Tetragonal ScIrSi3 from first principles

The starting structure is that of GdIrSi3 (I4mm), with Gd replaced by Sc.

PBEsol: plane-wave DFT (Quantum ESPRESSO), gave the structure
MACE-MPA-0: machine-learned potential, relaxed for itself

Computing times, on virtual CPUs of a shared server
Method | k-points | One run
PBEsol (Quantum ESPRESSO) | 10×10×10 | 94 s on 2 CPUs
MACE-MPA-0 | n/a | under 1 s on 1 CPU
One run is the wall time to compute the 5-atom cell from scratch, at fixed geometry with those k-points, plus any analysis of its bands, orbitals and charges, which differs between methods.

The density of states is a broadened average over interpolated bands, and can be 20% or more from the value at the Fermi level itself.

Property | PBEsol | MACE-MPA-0
Formation energy (eV/atom) | −0.681 | −0.642
Volume per atom (Å³) | 16.03 | 16.24
Bulk modulus (GPa) | n/a | 136
Density of states at E_F (states/eV per atom) | 0.32 | n/a

It has no band gap in PBEsol.

At 0 K, MACE-MPA-0 finds no imaginary vibration in a supercell of 40 atoms.

Tetragonal, I4mm (No. 107), with a = 4.050 Å, c = 9.775 Å
Si 2a (0, 0, 0.418), 4b (0, 1/2, 0.268)
Sc 2a (0, 0, 0.993)
Ir 2a (0, 0, 0.651)